Computed properties of LiKAl2S4 (I-4)

LiKAl2S4 was modelled from LiAgAl2S4 (I-4) by replacing Ag by K.

Method
Our DFT code relaxed the cell in r2SCAN, with our DFT code's soft PAW datasets, plane waves to 500 eV, Gaussian smearing of 0.02 eV. That geometry also served for the hybrid HSE06 (VASP). A copy was also relaxed with PBEsol (our DFT code).

Computing times, on virtual CPUs of a shared AMD EPYC server
Method | k-points | One run
r2SCAN (our DFT code) | 7×7×7 | 85 s on 1 CPU
PBEsol (our DFT code) | 7×7×7 | 49 s on 1 CPU
DSH (VASP) | 4×4×4 | not given
HSE06 (VASP) | 4×4×4 | not given
One run is the wall time to compute the 8-atom cell from scratch, at fixed geometry with those k-points, plus any analysis of its bands, orbitals and charges, which differs between methods. One run of DSH (VASP) leaves out the run for its permittivity.

The cell's proportions changed by 34% as it relaxed. The formation energy's elemental references include the S8 molecule.

Structure
The crystal is tetragonal (I-4). Its primitive cell in JSON:
{"lattice_angstrom": [[-3.1926, 3.1926, 4.4425], [3.1926, -3.1926, 4.4425], [3.1926, 3.1926, -4.4425]], "species": ["Li", "Al", "Al", "S", "S", "S", "S", "K"], "fractional": [[0.0, 0.0, 0.0], [0.5, 0.5, 0.0], [0.75, 0.25, 0.5], [0.4272, 0.878, 0.0948], [0.122, 0.2167, 0.5492], [0.7833, 0.3325, 0.9052], [0.6675, 0.5728, 0.4508], [0.25, 0.75, 0.5]]}

Properties
Band gap (eV): r2SCAN gives 4.07, HSE06 gives 4.59, PBEsol gives 3.36
Formation energy (eV/atom): r2SCAN gives −1.429, PBEsol gives −1.226
Volume per atom (Å³): r2SCAN gives 22.64, PBEsol gives 22.14
Mean static permittivity: r2SCAN gives 8.6, PBEsol gives 8.8

In r2SCAN the gap is indirect; the valence edge is mainly S p; the conduction edge is mainly S s and Li s. HLE17 in the program VASP has no result, as it failed a test of convergence.

Stability
At 0 K, r2SCAN finds no imaginary vibration at the zone centre.